Relaxed structures: MoInOF2

In MoInOF2, every In atom was replaced by Al, Ga or Tl. Each began in the structure of MoInOF2, and the atoms and the lattice relaxed within its symmetry.

MoInOF2 (P4/mmm), unstable to distortion according to a learned potential, relaxed in PBEsol (VASP):
{"group": "P4/mmm", "cell": {"a": 4.294, "c": 3.838}, "sites": [["F", "2e", 0, 0.5, 0.5], ["In", "1a", 0, 0, 0], ["Mo", "1d", 0.5, 0.5, 0.5], ["O", "1c", 0.5, 0.5, 0]]}

MoInOF2 (P4/mmm), unstable to distortion according to a learned potential, relaxed in vdW-DF-cx (SIESTA):
{"group": "P4/mmm", "cell": {"a": 4.319, "c": 3.862}, "sites": [["F", "2e", 0, 0.5, 0.5], ["In", "1a", 0, 0, 0], ["Mo", "1d", 0.5, 0.5, 0.5], ["O", "1c", 0.5, 0.5, 0]]}

MoGaOF2 (P4/mmm), spin-polarized, unstable to distortion according to a learned potential, relaxed in PBEsol (VASP) (doubtful):
{"group": "P4/mmm", "cell": {"a": 4.216, "c": 3.827}, "sites": [["F", "2e", 0, 0.5, 0.5], ["Ga", "1a", 0, 0, 0], ["Mo", "1d", 0.5, 0.5, 0.5], ["O", "1c", 0.5, 0.5, 0]]}

MoGaOF2 (P4/mmm), spin-polarized, unstable to distortion according to a learned potential, relaxed in vdW-DF-cx (SIESTA) (doubtful):
{"group": "P4/mmm", "cell": {"a": 4.246, "c": 3.85}, "sites": [["F", "2e", 0, 0.5, 0.5], ["Ga", "1a", 0, 0, 0], ["Mo", "1d", 0.5, 0.5, 0.5], ["O", "1c", 0.5, 0.5, 0]]}

MoTlOF2 (P4/mmm), spin-polarized, unstable to distortion according to a learned potential, relaxed in vdW-DF-cx (SIESTA) (doubtful):
{"group": "P4/mmm", "cell": {"a": 4.325, "c": 3.868}, "sites": [["F", "2e", 0, 0.5, 0.5], ["Mo", "1d", 0.5, 0.5, 0.5], ["O", "1c", 0.5, 0.5, 0], ["Tl", "1a", 0, 0, 0]]}

MoAlOF2 (P4/mmm), held on the lattice of MoInOF2, spin-polarized, relaxed in r2SCAN (VASP):
{"group": "P4/mmm", "cell": {"a": 4.367, "c": 3.834}, "sites": [["Al", "1a", 0, 0, 0], ["F", "2e", 0, 0.5, 0.5], ["Mo", "1d", 0.5, 0.5, 0.5], ["O", "1c", 0.5, 0.5, 0]]}

MoAlOF2 (P4/mmm), held on the lattice of MoInOF2, spin-polarized, relaxed in PBEsol (VASP) (doubtful):
{"group": "P4/mmm", "cell": {"a": 4.294, "c": 3.838}, "sites": [["Al", "1a", 0, 0, 0], ["F", "2e", 0, 0.5, 0.5], ["Mo", "1d", 0.5, 0.5, 0.5], ["O", "1c", 0.5, 0.5, 0]]}

MoAlOF2 (P4/mmm), held on the lattice of MoInOF2, spin-polarized, relaxed in vdW-DF-cx (SIESTA) (doubtful):
{"group": "P4/mmm", "cell": {"a": 4.319, "c": 3.862}, "sites": [["Al", "1a", 0, 0, 0], ["F", "2e", 0, 0.5, 0.5], ["Mo", "1d", 0.5, 0.5, 0.5], ["O", "1c", 0.5, 0.5, 0]]}
